Relaxed structures: GeSi2O6

In GeSi2O6, every Si atom was replaced by Ti, Hf or Pb. Each began in the structure of GeSi2O6, and the atoms and the lattice relaxed within its symmetry.

GeHf2O6 (C2), relaxed in PBE (Quantum ESPRESSO):
{"group": "C2", "cell": {"a": 9.961, "b": 6.053, "c": 6.445, "beta": 91.77}, "sites": [["Ge", "2a", 0, 0.5076, 0], ["Hf", "4c", 0.2351, 0.245, 0.6756], ["O", "4c", 0.0698, 0.3409, 0.8072], ["O", "4c", 0.1267, 0.6757, 0.1127], ["O", "4c", 0.2051, 0.9847, 0.5021]]}
